Monoclinic MgCd5S4Se2 from first principles

This crystal was built from MgCd5S4Te2 (Cm; itself made from CdS by substitution) by replacing Te by Se.

Method
We optimised the atoms and lattice with plane-wave HSE06 in our DFT code, keeping the symmetry. For comparison we relaxed it with r2SCAN (our DFT code) and the machine-learned potential SevenNet-0.

Computing times, on virtual CPUs of a shared AMD EPYC server
Method | k-points | One run
HSE06 (our DFT code) | 4×4×2 | 2.3 min on 2 CPUs
r2SCAN (our DFT code) | 6×6×3 | 3.3 min on 1 CPU
LAK (VASP) | 6×6×3 | not given
DD-RSH-CAM (VASP) | 4×4×2 | not given
SevenNet-0 | n/a | under 1 s on 1 CPU
One run is the wall time to compute the 12-atom cell from scratch, at fixed geometry with those k-points, plus any analysis of its bands, orbitals and charges, which differs between methods. One run of DD-RSH-CAM (VASP) leaves out the run for its permittivity. Semilocal runs correct the energies, forces and stresses of HSE06 (our DFT code) for a coarse k-mesh, and a single run's time leaves them out.

The formation energy's elemental references include the S8 molecule. The HSE06 k-mesh is coarse, which can put its gap about 0.05 eV off.

Structure
The crystal is monoclinic, Cm (No. 8), with a = 15.490 Å, b = 4.202 Å, c = 9.992 Å, β = 105.1°. Its sites are Mg 2a (0.5632, 0, 0.116); S 2a (0.1494, 0, 0.179), 2a (0.7602, 0, 0.903), 2a (0.8166, 0, 0.515), 2a (0.0990, 0, 0.569); Cd 2a (0.2740, 0, 0.052), 2a (0.6127, 0, 0.717), 2a (0.8836, 0, 0.777), 2a (0.9449, 0, 0.398), 2a (0.2220, 0, 0.440); Se 2a (0.4329, 0, 0.234), 2a (0.4876, 0, 0.854).

Properties
Property | HSE06 | r2SCAN | SevenNet-0
Band gap (eV) | 2.17 | 1.68 | n/a
Formation energy (eV/atom) | −0.896 | −0.931 | −0.749
Volume per atom (Å³) | 26.16 | 26.06 | 26.92
Bulk modulus (GPa) | n/a | n/a | 48
Harmonic-mean electron mass (m_e) | n/a | 0.161 | n/a
Harmonic-mean hole mass (m_e) | n/a | 0.45 | n/a

In HSE06 the gap is direct. PBEsol in the program GPAW disagrees on the band gap, giving 1.05 eV. The hybrid DD-RSH-CAM in the program VASP disagrees on the band gap, giving 2.76 eV.

Stability
At 0 K, HSE06 finds no imaginary vibration at the zone centre.